InGa6P2N2Sb3 (Cm)

InGa6P2N2Sb3 was built from InGa6As4Sb3 (Cm; itself made from GaAs by substitution) by replacing As by P, then replacing 50% of the P by N in an ordered pattern.

Method
We optimised the atoms and lattice with plane-wave r2SCAN in VASP, keeping the symmetry. For comparison we relaxed it with PBEsol (VASP) and the machine-learned potential PET-OMat-S.

Computing times, on virtual CPUs of a shared Intel Xeon server
Method | k-points | One run
r2SCAN (VASP) | 8×8×3 | 6.9 min on 16 CPUs
PBEsol (VASP) | 8×8×3 | 3.7 min on 12 CPUs
MVS (VASP) | 8×8×3 | 5.9 min on 12 CPUs
PET-OMat-S | n/a | under 1 s on 1 CPU
One run is the wall time to compute the 14-atom cell from scratch, at fixed geometry with those k-points, plus any analysis of its bands, orbitals and charges, which differs between methods.

The formation energy's elemental references include orthorhombic P. The density of states is a broadened average over interpolated bands, and can be 20% or more from the value at the Fermi level itself.

Properties
Property | r2SCAN | PBEsol | PET-OMat-S
Formation energy (eV/atom) | −0.133 | −0.071 | −0.060
Volume per atom (Å³) | 20.99 | 20.64 | 21.56
Bulk modulus (GPa) | n/a | n/a | 62
Density of states within 0.4 eV of E_F (states/eV per atom) | 0.10 | 0.16 | n/a

It has no band gap in r2SCAN.

Stability
At 0 K, PET-OMat-S finds no imaginary vibration in a supercell of 56 atoms.

Structure
The crystal is monoclinic (Cm). Its primitive cell in POSCAR format:
InGa6P2N2Sb3
1.0
-1.9344 -6.5719 0.0698
1.9344 -6.5719 0.0698
0 1.0112 11.5473
Ga P N In Sb
6 2 2 1 3
Direct
0.9633 0.9633 0.9792
0.3158 0.3158 0.1357
0.5736 0.5736 0.279
0.8827 0.8827 0.4458
0.1072 0.1072 0.5843
0.4366 0.4366 0.6798
0.4042 0.4042 0.3276
0.512 0.512 0.8761
0.9606 0.9606 0.5996
0.8358 0.8358 0.0571
0.7115 0.7115 0.9159
0.6832 0.6832 0.4707
0.2498 0.2498 0.7529
0.1138 0.1138 0.1464